Computed properties of IrCo4Ag (P3m1)

The starting structure is that of Co (P6_3/mmc), with 1/6 of the Co replaced by Ir and 1/6 of the Co replaced by Ag in one ordered arrangement.

r2SCAN: meta-GGA DFT (our DFT code), gave the structure
HSE06: hybrid DFT (our DFT code), relaxed for itself
PBEsol: plane-wave DFT (our DFT code), relaxed for itself

Computing times, on virtual CPUs of a shared AMD EPYC server
Method | k-points | One run
r2SCAN (our DFT code) | 17×17×3 | 2.6 min on 1 CPU
PBEsol (our DFT code) | 17×17×3 | 1.7 min on 1 CPU
TPSS (VASP) | 17×17×3 | not given
HSE06 (our DFT code) | 14×14×3 | 66 s on 12 CPUs
HISS (our DFT code) | 14×14×3 | 65 s on 12 CPUs
PBEsol+DMFT (w2dynamics) | 22×22×4 | not given
One run is the wall time to compute the 6-atom cell from scratch, at fixed geometry with those k-points, plus any analysis of its bands, orbitals and charges, which differs between methods. DMFT's k-points and times are for primitive cells, which can have fewer atoms, and one run covers its bands and all the iterations of its loop.

r2SCAN tends to overstate a metal's moments. HSE06 tends to make a metal's bands too wide and its moments too large, so a GGA is often nearer to measurement. Bulk IrCo4Ag was computed with parallel spins. At its relaxed geometry under PBEsol, the lower of two antiparallel starts ends within 15 meV per magnetic atom, so the true order is left open.

{"space_group": "P3m1 (No. 156)", "abc_angstrom": [2.628, 2.628, 12.669], "angles": [90, 90, 120], "sites": [["Co", "1b", 0.3333, 0.6667, 0.4439], ["Co", "1c", 0.6667, 0.3333, 0.5907], ["Co", "1b", 0.3333, 0.6667, 0.7468], ["Co", "1c", 0.6667, 0.3333, 0.8976], ["Ag", "1c", 0.6667, 0.3333, 0.2607], ["Ir", "1b", 0.3333, 0.6667, 0.0604]]}

Property | Method and value
Formation energy (eV/atom) | r2SCAN gives 0.174, HSE06 gives −0.005, PBEsol gives 0.193
Spin moment per atom (μB) | r2SCAN gives 1.30, HSE06 gives 1.44, PBEsol gives 1.14
Volume per atom (Å³) | r2SCAN gives 12.63, HSE06 gives 13.56, PBEsol gives 12.29
Bulk modulus (GPa) | r2SCAN gives 203, PBEsol gives 226

It has no band gap in r2SCAN, and the states at the Fermi level are mainly Co d and Ir d. It has none in HSE06 or HISS either. mBEEF in the program VASP has no result, as its relaxation didn't settle in 14 steps. Dynamical mean-field theory (PBEsol+DMFT in w2dynamics; U = 7.3 eV and J = 0.88 eV on Co d) describes the paramagnet at 600 K. Such results depend on U and J. The paramagnet is a metal whose quasiparticles are damped, so its mass enhancement is rough. It has a mass enhancement of 2.5 and unscreened d moments of up to 1.0 μB.

At 0 K, PBEsol finds no imaginary vibration at the zone centre. In r2SCAN it is unstable against its elements.